Relaxed structures: PbSb2O6

In PbSb2O6, every Pb atom was replaced by Sr, Cd, Sn or Ba. Each began in the structure of PbSb2O6, and the atoms and the lattice relaxed within its symmetry.

BaSb2O6 (P-31m), held on the lattice of PbSb2O6, relaxed in PBEsol (VASP):
{"group": "P-31m", "cell": {"a": 5.334, "c": 5.366}, "sites": [["Ba", "1a", 0, 0, 0], ["O", "6k", 0, 0.3891, 0.2903], ["Sb", "2d", "1/3", "2/3", 0.5]]}
